Relaxed structures: CdAl

In CdAl, every Cd atom was replaced by Mg, Zn or In. Each began in the structure of CdAl, and the atoms and the lattice relaxed within its symmetry.

CdAl (R-3m), relaxed in PBE (doubtful: the k-mesh, or the interpolation on it, may be too coarse):
{"group": "R-3m", "cell": {"a": 2.943, "c": 16.1}, "sites": [["Al", "3b", 0, 0, 0.5], ["Cd", "3a", 0, 0, 0]]}

MgAl (R-3m), relaxed in PBE:
{"group": "R-3m", "cell": {"a": 3.06, "c": 14.471}, "sites": [["Al", "3b", 0, 0, 0.5], ["Mg", "3a", 0, 0, 0]]}

ZnAl (R-3m), relaxed in PBE:
{"group": "R-3m", "cell": {"a": 2.818, "c": 13.867}, "sites": [["Al", "3b", 0, 0, 0.5], ["Zn", "3a", 0, 0, 0]]}

InAl (R-3m), unstable to distortion according to a learned potential, relaxed in PBE:
{"group": "R-3m", "cell": {"a": 3.166, "c": 15.397}, "sites": [["Al", "3b", 0, 0, 0.5], ["In", "3a", 0, 0, 0]]}

ZnAl (R-3m), held on the lattice of CdAl, relaxed in PBE:
{"group": "R-3m", "cell": {"a": 2.943, "c": 16.1}, "sites": [["Al", "3b", 0, 0, 0.5], ["Zn", "3a", 0, 0, 0]]}
